Relaxed structures: ScPt

In ScPt, every Pt atom was replaced by Al, Cu or Ag. Each began in the structure of ScPt, and the atoms and the lattice relaxed within its symmetry.

ScAl (Pm-3m), held on the lattice of ScPt, relaxed in PBE:
{"group": "Pm-3m", "cell": {"a": 3.302}, "sites": [["Al", "1a", 0, 0, 0], ["Sc", "1b", 0.5, 0.5, 0.5]]}
